Relaxed structures: InGaMgO4

A uniaxial stress strained InGaMgO4 along [0001]. Positive strain is tensile. The atoms and the rest of the lattice relaxed, so that the only stress is the imposed one.

InGaMgO4 (R3m), -0.5% uniaxial strain along [0001], relaxed in PBEsol (VASP):
{"group": "R3m", "cell": {"a": 3.35, "c": 25.177}, "sites": [["Ga", "3a", 0, 0, 0.7877], ["In", "3a", 0, 0, 0.0018], ["Mg", "3a", 0, 0, 0.2153], ["O", "3a", 0, 0, 0.1242], ["O", "3a", 0, 0, 0.2944], ["O", "3a", 0, 0, 0.7113], ["O", "3a", 0, 0, 0.8652]]}

InGaMgO4 (R3m), +0.5% uniaxial strain along [0001], relaxed in PBEsol (VASP):
{"group": "R3m", "cell": {"a": 3.34, "c": 25.43}, "sites": [["Ga", "3a", 0, 0, 0.2124], ["In", "3a", 0, 0, 0.998], ["Mg", "3a", 0, 0, 0.7844], ["O", "3a", 0, 0, 0.1352], ["O", "3a", 0, 0, 0.2884], ["O", "3a", 0, 0, 0.7057], ["O", "3a", 0, 0, 0.876]]}

InGaMgO4 (R3m), +1% uniaxial strain along [0001], relaxed in PBEsol (VASP):
{"group": "R3m", "cell": {"a": 3.335, "c": 25.556}, "sites": [["Ga", "3a", 0, 0, 0.7876], ["In", "3a", 0, 0, 0.0021], ["Mg", "3a", 0, 0, 0.2158], ["O", "3a", 0, 0, 0.1239], ["O", "3a", 0, 0, 0.2943], ["O", "3a", 0, 0, 0.7116], ["O", "3a", 0, 0, 0.8646]]}

InGaMgO4 (R3m), +1% uniaxial strain along [0001], other dimensions held, relaxed in PBEsol (VASP):
{"group": "R3m", "cell": {"a": 3.345, "c": 25.556}, "sites": [["Ga", "3a", 0, 0, 0.7876], ["In", "3a", 0, 0, 0.0021], ["Mg", "3a", 0, 0, 0.2157], ["O", "3a", 0, 0, 0.1239], ["O", "3a", 0, 0, 0.2944], ["O", "3a", 0, 0, 0.7116], ["O", "3a", 0, 0, 0.8646]]}
